Relaxed structures: InGaP2

In InGaP2, every In atom was replaced by Al or Sb. Each began in the structure of InGaP2, and the atoms and the lattice relaxed within its symmetry.

InGaP2 (Pmmn), unstable to distortion according to a learned potential, relaxed in PBEsol (VASP):
{"group": "Pmmn", "origin": 2, "cell": {"a": 3.71, "b": 5.293, "c": 7.502}, "sites": [["Ga", "2a", 0.25, 0.25, 0.6179], ["In", "2a", 0.25, 0.25, 0.1246], ["P", "2b", 0.25, 0.75, 0.1469], ["P", "2b", 0.25, 0.75, 0.6085]]}

AlGaP2 (Pmmn), relaxed in PBEsol (VASP):
{"group": "Pmmn", "origin": 2, "cell": {"a": 3.585, "b": 5.038, "c": 7.214}, "sites": [["Al", "2a", 0.25, 0.25, 0.119], ["Ga", "2a", 0.25, 0.25, 0.6181], ["P", "2b", 0.25, 0.75, 0.1249], ["P", "2b", 0.25, 0.75, 0.6358]]}

SbGaP2 (Pmmn), unstable to distortion according to a learned potential, relaxed in PBEsol (VASP):
{"group": "Pmmn", "origin": 2, "cell": {"a": 3.758, "b": 5.378, "c": 7.489}, "sites": [["Ga", "2a", 0.25, 0.25, 0.6237], ["P", "2b", 0.25, 0.75, 0.1404], ["P", "2b", 0.25, 0.75, 0.6116], ["Sb", "2a", 0.25, 0.25, 0.1315]]}
